Relaxed structures: Hf2Ta3C5

Biaxial strain was applied to Hf2Ta3C5 in the (0001) plane. Positive strain is tensile. Indices refer to the conventional cell of the ordered crystal (R-3m). On the cubic axes of the simpler crystal in which Hf and Ta aren't told apart, (0001) is of the type {111}. The atoms and the rest of the lattice relaxed, so that the only stress is the imposed one.

Hf2Ta3C5 (R-3m), relaxed in PBEsol:
{"group": "R-3m", "cell": {"a": 3.18, "c": 39.046}, "sites": [["C", "3a", 0, 0, 0], ["C", "6c", 0, 0, 0.1991], ["C", "6c", 0, 0, 0.3981], ["Hf", "6c", 0, 0, 0.0997], ["Ta", "3b", 0, 0, 0.5], ["Ta", "6c", 0, 0, 0.301]]}

Hf2Ta3C5 (R-3m), -2% biaxial strain in the (0001) plane, relaxed in PBEsol:
{"group": "R-3m", "cell": {"a": 3.117, "c": 39.554}, "sites": [["C", "3a", 0, 0, 0], ["C", "6c", 0, 0, 0.199], ["C", "6c", 0, 0, 0.3981], ["Hf", "6c", 0, 0, 0.0997], ["Ta", "3b", 0, 0, 0.5], ["Ta", "6c", 0, 0, 0.3009]]}

Hf2Ta3C5 (R-3m), -1% biaxial strain in the (0001) plane, relaxed in PBEsol:
{"group": "R-3m", "cell": {"a": 3.148, "c": 39.297}, "sites": [["C", "3a", 0, 0, 0], ["C", "6c", 0, 0, 0.199], ["C", "6c", 0, 0, 0.3981], ["Hf", "6c", 0, 0, 0.0997], ["Ta", "3b", 0, 0, 0.5], ["Ta", "6c", 0, 0, 0.3009]]}

Hf2Ta3C5 (R-3m), +1% biaxial strain in the (0001) plane, relaxed in PBEsol:
{"group": "R-3m", "cell": {"a": 3.212, "c": 38.803}, "sites": [["C", "3a", 0, 0, 0], ["C", "6c", 0, 0, 0.1991], ["C", "6c", 0, 0, 0.3981], ["Hf", "6c", 0, 0, 0.0997], ["Ta", "3b", 0, 0, 0.5], ["Ta", "6c", 0, 0, 0.3011]]}

Hf2Ta3C5 (R-3m), +2% biaxial strain in the (0001) plane, relaxed in PBEsol:
{"group": "R-3m", "cell": {"a": 3.244, "c": 38.564}, "sites": [["C", "3a", 0, 0, 0], ["C", "6c", 0, 0, 0.1991], ["C", "6c", 0, 0, 0.398], ["Hf", "6c", 0, 0, 0.0996], ["Ta", "3b", 0, 0, 0.5], ["Ta", "6c", 0, 0, 0.3011]]}

Hf2Ta3C5 (R-3m), +2% biaxial strain in the (0001) plane, other dimensions held, relaxed in PBEsol:
{"group": "R-3m", "cell": {"a": 3.244, "c": 39.049}, "sites": [["C", "3a", 0, 0, 0], ["C", "6c", 0, 0, 0.199], ["C", "6c", 0, 0, 0.398], ["Hf", "6c", 0, 0, 0.0996], ["Ta", "3b", 0, 0, 0.5], ["Ta", "6c", 0, 0, 0.3012]]}
